Relaxed structures: C

Films of C with (111) faces were cut to different thicknesses. Hydrogen caps every broken bond. The in-plane lattice was held at the bulk's, and all atoms relaxed.

The (111) surface of C (Fd-3m), 14.4 Å film, hydrogen-capped, relaxed in PBEsol (VASP):
16
Lattice="2.515 0 0 -1.2575 2.1781 0 0 0 28.0635" pbc="T T F"
H 0 0 6.52
C 0 0 7.636
C 1.258 0.726 8.121
C 1.258 0.726 9.668
C 0 1.452 10.181
C 0 1.452 11.721
C 0 0 12.235
C 0 0 13.775
C 1.258 0.726 14.288
C 1.258 0.726 15.829
C 0 1.452 16.342
C 0 1.452 17.883
C 0 0 18.395
C 0 0 19.943
C 1.258 0.726 20.428
H 1.258 0.726 21.543

The (111) surface of C (Fd-3m), 18.5 Å film, hydrogen-capped, relaxed in PBEsol (VASP):
20
Lattice="2.515 0 0 -1.2575 2.1781 0 0 0 32.1671" pbc="T T F"
H 0 0 6.518
C 0 0 7.634
C 1.258 0.726 8.119
C 1.258 0.726 9.666
C 0 1.452 10.179
C 0 1.452 11.719
C 0 0 12.233
C 0 0 13.773
C 1.258 0.726 14.286
C 1.258 0.726 15.827
C 0 1.452 16.34
C 0 1.452 17.881
C 0 0 18.394
C 0 0 19.934
C 1.258 0.726 20.448
C 1.258 0.726 21.989
C 0 1.452 22.501
C 0 1.452 24.048
C 0 0 24.533
H 0 0 25.649
